Computed properties of Hg3Mg2Zn2Se7 (P1)

This crystal was built from Cd3Zn4Se7 (R3; itself made from ZnSe by substitution) by replacing Cd by Hg, then replacing 50% of the Zn by Mg in an ordered pattern.

Structure relaxed by HSE06 in our DFT code. Relaxed separately: r2SCAN (our DFT code) and the machine-learned potential PET-OMat-S.

Computing times, on virtual CPUs of a shared Intel Xeon server
Method | k-points | One run
HSE06 (our DFT code) | 2×2×2 | 1.9 min on 2 CPUs
r2SCAN (our DFT code) | 4×4×4 | 4.3 min on 2 CPUs
mBJ (VASP) | 4×4×4 | not given
DD-r2SCANH (VASP) | 2×2×2 | not given
PET-OMat-S | n/a | under 1 s on 1 CPU
One run is the wall time to compute the 14-atom cell from scratch, at fixed geometry with those k-points, plus any analysis of its bands, orbitals and charges, which differs between methods. One run of DD-r2SCANH (VASP) leaves out the run for its permittivity. Semilocal runs correct the energies, forces and stresses of HSE06 (our DFT code) for a coarse k-mesh, and a single run's time leaves them out.

Spin-orbit coupling is left out of the properties listed below, though the crystal holds Hg. The HSE06 k-mesh is coarse, which can put its gap about 0.05 eV off.

Band gap (eV): HSE06 gives 1.47, r2SCAN gives 0.99
Formation energy (eV/atom): HSE06 gives −0.779, r2SCAN gives −0.757, PET-OMat-S gives −0.630
Volume per atom (Å³): HSE06 gives 26.62, r2SCAN gives 26.47, PET-OMat-S gives 27.45
Bulk modulus (GPa): PET-OMat-S gives 46
Harmonic-mean electron mass (m_e): r2SCAN gives 0.104
Harmonic-mean hole mass (m_e): r2SCAN gives 0.26

In HSE06 the gap is direct. LDA in the program VASP disagrees on the band gap, giving 0.38 eV. Local-orbital PBEsol in the program CP2K disagrees on the band gap, giving 0.41 eV.

At 0 K, HSE06 finds no imaginary vibration at the zone centre.

The crystal is triclinic, P1 (No. 1), with a = 7.287 Å, b = 7.321 Å, c = 7.332 Å, α = 99.6°, β = 99.4°, γ = 99.7°. Its sites are Zn (0.853, 0.426, 0.565), (0.291, 0.293, 0.293); Mg (0.569, 0.856, 0.429), (0.423, 0.564, 0.850); Se (0.748, 0.465, 0.872), (0.600, 0.187, 0.338), (0.467, 0.884, 0.749), (0.334, 0.594, 0.179), (0.167, 0.331, 0.591), (0.054, 0.052, 0.054), (0.882, 0.735, 0.467); Hg (0.005, 0.710, 0.142), (0.716, 0.149, 0.010), (0.141, 0.004, 0.711).